Relaxed structures: Bi4O3S3

In Bi4O3S3, every S atom was replaced by Se or Te. Each began in the structure of Bi4O3S3, and the atoms and the lattice relaxed within its symmetry.

Bi4O3Se3 (C2), held on the lattice of Bi4O3S3, relaxed in PBE+D3(BJ):
{"group": "C2", "cell": {"a": 11.826, "b": 3.774, "c": 10.959, "beta": 121.95}, "sites": [["Bi", "4c", 0.0559, 0.4118, 0.3866], ["Bi", "4c", 0.214, 0.3931, 0.1107], ["O", "2b", 0, 0.8363, 0.5], ["O", "4c", 0.1662, 0.3887, 0.8851], ["Se", "2a", 0, 0.8872, 0], ["Se", "4c", 0.2147, 0.8768, 0.3435]]}
